Monoclinic Au2HgSnSeTe3 from first principles

This crystal was modelled from Ag2HgSnSeTe3 (Cm) by replacing Ag by Au.

Our DFT code relaxed the cell in PBEsol, with our DFT code's soft PAW datasets, plane waves to 420 eV, Gaussian smearing of 0.1 eV. A copy was also relaxed with the machine-learned potential MACE-MPA-0, mBEEF (VASP) and r2SCAN (GPAW).

Computing times, on virtual CPUs of a shared AMD EPYC server
Method | k-points | One run
PBEsol (our DFT code) | 6×6×6 | 2.4 min on 1 CPU
mBEEF (VASP) | 6×6×6 | not given
r2SCAN (GPAW) | 6×6×6 | not given
HSE06 (our DFT code) | 6×6×6 | 2 min on 8 CPUs
HSEsol (our DFT code) | 6×6×6 | 2.8 min on 8 CPUs
MACE-MPA-0 | n/a | under 1 s on 1 CPU
One run is the wall time to compute the 8-atom cell from scratch, at fixed geometry with those k-points, plus any analysis of its bands, orbitals and charges, which differs between methods.

mBEEF is a meta-GGA that was fitted to molecules, solids and adsorption together. The density of states is a broadened average over interpolated bands, and can be 20% or more from the value at the Fermi level itself. A review of the runs doubts the volume per atom and density of states from LDA (SIESTA), as this method may have relaxed the cell to another structure than the given one.

The crystal is monoclinic (Cm). Its primitive cell in POSCAR format:
Au2HgSnSeTe3
1.0
4.4828 -4.4823 0.0027
4.4828 4.4823 0.0027
-4.4387 0 6.1896
Se Au Sn Te Hg
1 2 1 3 1
Direct
0.12 0.12 0.2278
0.7513 0.2304 0.9999
0.2304 0.7513 0.9999
0.0082 0.0082 0.4798
0.6193 0.6193 0.2168
0.8772 0.3726 0.7587
0.3726 0.8772 0.7587
0.4967 0.4967 0.4859

Method | Formation energy (eV/atom) | Volume per atom (Å³) | Density of states within 0.4 eV of E_F (states/eV per atom)
PBEsol | −0.072 | 31.11 | 0.22
MACE-MPA-0 | −0.148 | 33.16 | n/a
mBEEF | −0.193 | 31.29 | 0.18
r2SCAN | −0.140 | 31.68 | 0.12

It has no band gap in PBEsol. Local-orbital LDA in the program SIESTA disagrees on the formation energy, giving 0.049 eV/atom.

At 0 K, MACE-MPA-0 finds a vibration that is very soft or unstable.